Relaxed structures: Ge7Si

In Ge7Si, one Si atom in 4 was replaced by P or As. All runs used one cell of 32 atoms, in which the atoms and the lattice relaxed.

P substituting for Si in Ge7Si (P3m1), 1 in 4, spin-polarized, relaxed in PBE (GPAW):
{"group": "P3m1", "cell": {"a": 8.125, "c": 13.189}, "sites": [["Ge", "1a", 0, 0, 0.6597], ["Ge", "1b", "1/3", "2/3", 0.0929], ["Ge", "1b", "1/3", "2/3", 0.4054], ["Ge", "1b", "1/3", "2/3", 0.5934], ["Ge", "1b", "1/3", "2/3", 0.9044], ["Ge", "1c", "2/3", "1/3", 0.1533], ["Ge", "1c", "2/3", "1/3", 0.3462], ["Ge", "3d", 0.0018, 0.5009, 0.6579], ["Ge", "3d", 0.1664, 0.3327, 0.3451], ["Ge", "3d", 0.1667, 0.3333, 0.1548], ["Ge", "3d", 0.3316, 0.1658, 0.0918], ["Ge", "3d", 0.3322, 0.1661, 0.408], ["Ge", "3d", 0.3344, 0.1672, 0.5971], ["Ge", "3d", 0.3378, 0.1689, 0.9025], ["P", "1a", 0, 0, 0.8449], ["Si", "3d", 0.0036, 0.5018, 0.8427]]}

As substituting for Si in Ge7Si (P3m1), 1 in 4, relaxed in PBE (GPAW):
{"group": "P3m1", "cell": {"a": 8.15, "c": 13.216}, "sites": [["As", "1a", 0, 0, 0.8462], ["Ge", "1a", 0, 0, 0.6539], ["Ge", "1b", "1/3", "2/3", 0.092], ["Ge", "1b", "1/3", "2/3", 0.4065], ["Ge", "1b", "1/3", "2/3", 0.5949], ["Ge", "1b", "1/3", "2/3", 0.9032], ["Ge", "1c", "2/3", "1/3", 0.1551], ["Ge", "1c", "2/3", "1/3", 0.3463], ["Ge", "3d", 0.0004, 0.5002, 0.6577], ["Ge", "3d", 0.1667, 0.3334, 0.345], ["Ge", "3d", 0.1671, 0.3342, 0.1545], ["Ge", "3d", 0.3325, 0.1662, 0.407], ["Ge", "3d", 0.333, 0.1665, 0.0933], ["Ge", "3d", 0.3356, 0.1678, 0.5956], ["Ge", "3d", 0.3474, 0.1737, 0.905], ["Si", "3d", 0.0021, 0.5011, 0.8425]]}
